Relaxed structures: ThCr2B6

The amount of F in ThCr2B6 was varied, by putting it in place of one B atom (site 2 of 2) in cells of 27, 18 and 9 atoms. In each cell the atoms and the lattice relaxed.

ThCr2B6 (Immm), relaxed in r2SCAN:
{"group": "Immm", "cell": {"a": 3.106, "b": 6.554, "c": 8.341}, "sites": [["B", "4h", 0, 0.1406, 0.5], ["B", "8l", 0, 0.2361, 0.3035], ["Cr", "4j", 0, 0.5, 0.1545], ["Th", "2a", 0, 0, 0]]}

ThCr2B6 (Immm), relaxed in PBEsol:
{"group": "Immm", "cell": {"a": 3.09, "b": 6.501, "c": 8.314}, "sites": [["B", "4h", 0, 0.1408, 0.5], ["B", "8l", 0, 0.2364, 0.3034], ["Cr", "4j", 0, 0.5, 0.1542], ["Th", "2a", 0, 0, 0]]}

ThCr2B6 (Immm), relaxed in r2SCAN+rVV10:
{"group": "Immm", "cell": {"a": 3.101, "b": 6.543, "c": 8.332}, "sites": [["B", "4h", 0, 0.1407, 0.5], ["B", "8l", 0, 0.2361, 0.3035], ["Cr", "4j", 0, 0.5, 0.1545], ["Th", "2a", 0, 0, 0]]}

F substituting for B (site 2 of 2) in ThCr2B6 (Immm), 5.56% F, relaxed in r2SCAN:
{"group": "Imm2", "cell": {"a": 8.443, "b": 9.32, "c": 6.658}, "sites": [["B", "2b", 0, 0.5, 0.6406], ["B", "4c", 0.1976, 0.5, 0.7413], ["B", "4c", 0.2317, 0.5, 0.2848], ["B", "4d", 0, 0.1677, 0.6392], ["B", "4d", 0, 0.174, 0.3665], ["B", "8e", 0.1951, 0.1685, 0.2702], ["B", "8e", 0.197, 0.1671, 0.7371], ["Cr", "4c", 0.1506, 0, 0.5063], ["Cr", "8e", 0.1603, 0.3345, 0.5096], ["F", "2b", 0, 0.5, 0.2315], ["Th", "2a", 0, 0, 0.0252], ["Th", "4d", 0, 0.3291, 0.9796]]}

F substituting for B (site 2 of 2) in ThCr2B6 (Immm), 5.56% F, relaxed in PBEsol:
{"group": "Imm2", "cell": {"a": 8.397, "b": 9.279, "c": 6.598}, "sites": [["B", "2b", 0, 0.5, 0.6421], ["B", "4c", 0.1977, 0.5, 0.7409], ["B", "4c", 0.2289, 0.5, 0.2839], ["B", "4d", 0, 0.1676, 0.6398], ["B", "4d", 0, 0.1729, 0.3659], ["B", "8e", 0.1954, 0.168, 0.2694], ["B", "8e", 0.1974, 0.1674, 0.7375], ["Cr", "4c", 0.1513, 0, 0.5061], ["Cr", "8e", 0.1593, 0.3342, 0.5092], ["F", "2b", 0, 0.5, 0.2372], ["Th", "2a", 0, 0, 0.0208], ["Th", "4d", 0, 0.3292, 0.9813]]}

F substituting for B (site 2 of 2) in ThCr2B6 (Immm), 5.56% F, relaxed in r2SCAN+rVV10:
{"group": "Imm2", "cell": {"a": 8.43, "b": 9.305, "c": 6.644}, "sites": [["B", "2b", 0, 0.5, 0.6407], ["B", "4c", 0.1975, 0.5, 0.7413], ["B", "4c", 0.2309, 0.5, 0.2845], ["B", "4d", 0, 0.1677, 0.6394], ["B", "4d", 0, 0.1739, 0.3663], ["B", "8e", 0.1951, 0.1684, 0.2701], ["B", "8e", 0.1971, 0.1671, 0.7371], ["Cr", "4c", 0.1508, 0, 0.5062], ["Cr", "8e", 0.1601, 0.3345, 0.5095], ["F", "2b", 0, 0.5, 0.2329], ["Th", "2a", 0, 0, 0.0244], ["Th", "4d", 0, 0.3291, 0.9801]]}

F substituting for B (site 2 of 2) in ThCr2B6 (Immm), 8.33% F, relaxed in r2SCAN:
18
Lattice="-1.5462 3.3147 4.2318 1.5565 -3.3571 4.2692 6.2264 0.01 0.0074" pbc="T T T"
Th 3.138 -0.03 0.126
B 3.099 -1.527 2.415
B 6.205 -1.532 2.646
B -0.017 1.635 2.594
B 3.122 1.595 2.62
Cr 1.458 0.115 2.93
Cr 4.747 0.123 2.915
F 3.058 -1.704 3.906
B 6.189 -0.881 4.295
B -0.035 0.942 4.289
B 3.133 0.948 4.281
Th 4.622 3.212 4.309
Cr 1.576 0.033 5.555
Cr 4.639 0.04 5.623
B 6.215 -1.524 5.948
B -0.024 1.57 5.947
B 3.125 1.582 5.948
B 3.12 -1.422 6.256

F substituting for B (site 2 of 2) in ThCr2B6 (Immm), 8.33% F, relaxed in PBEsol:
18
Lattice="-1.5412 3.2881 4.2098 1.5479 -3.3271 4.2434 6.1966 0.0087 0.0048" pbc="T T T"
Th 3.123 -0.032 0.11
B 3.085 -1.494 2.41
B 6.176 -1.527 2.626
B -0.022 1.623 2.578
B 3.106 1.579 2.598
Cr 1.454 0.108 2.912
Cr 4.718 0.112 2.901
F 3.043 -1.678 3.909
B 6.163 -0.876 4.267
B -0.033 0.937 4.263
B 3.113 0.941 4.254
Th 4.597 3.19 4.278
Cr 1.56 0.037 5.528
Cr 4.619 0.037 5.584
B 6.182 -1.515 5.913
B -0.026 1.56 5.917
B 3.107 1.567 5.915
B 3.1 -1.407 6.208

F substituting for B (site 2 of 2) in ThCr2B6 (Immm), 8.33% F, relaxed in r2SCAN+rVV10:
18
Lattice="-1.5438 3.308 4.2255 1.5538 -3.3494 4.262 6.2162 0.0101 0.0072" pbc="T T T"
Th 3.132 -0.028 0.122
B 3.094 -1.521 2.413
B 6.196 -1.531 2.642
B -0.018 1.632 2.59
B 3.117 1.592 2.615
Cr 1.458 0.113 2.926
Cr 4.737 0.121 2.911
F 3.051 -1.695 3.904
B 6.18 -0.88 4.287
B -0.034 0.941 4.282
B 3.127 0.946 4.274
Th 4.615 3.209 4.301
Cr 1.572 0.033 5.546
Cr 4.632 0.039 5.613
B 6.205 -1.521 5.938
B -0.024 1.566 5.938
B 3.12 1.579 5.939
B 3.114 -1.419 6.243

F substituting for B (site 2 of 2) in ThCr2B6 (Immm), 16.7% F, spin-polarized, relaxed in r2SCAN:
9
Lattice="3.1046 0 0 -1.5523 3.424 4.4451 1.5523 -3.424 4.4451" pbc="T T T"
B 3.105 -1.413 2.363
B 0 1.71 2.731
Cr 1.552 0.157 3.022
F 3.105 -1.778 4.445
B 0 1.003 4.445
Th 1.552 3.292 4.445
Cr 1.552 0.157 5.868
B 0 1.71 6.159
B 3.105 -1.413 6.527

F substituting for B (site 2 of 2) in ThCr2B6 (Immm), 16.7% F, spin-polarized, relaxed in PBEsol:
9
Lattice="3.0874 0 0 -1.5437 3.3963 4.3265 1.5437 -3.3963 4.3265" pbc="T T T"
B 3.087 -1.421 2.364
B 0 1.676 2.626
Cr 1.544 0.165 2.941
F 3.087 -1.708 4.326
B 0 1.003 4.326
Th 1.544 3.261 4.326
Cr 1.544 0.165 5.712
B 0 1.676 6.027
B 3.087 -1.421 6.289

F substituting for B (site 2 of 2) in ThCr2B6 (Immm), 16.7% F, spin-polarized, relaxed in r2SCAN+rVV10:
9
Lattice="3.0999 0 0 -1.55 3.4171 4.412 1.55 -3.4171 4.412" pbc="T T T"
B 3.1 -1.417 2.364
B 0 1.702 2.7
Cr 1.55 0.157 3
F 3.1 -1.757 4.412
B 0 1.003 4.412
Th 1.55 3.287 4.412
Cr 1.55 0.157 5.824
B 0 1.702 6.124
B 3.1 -1.417 6.46
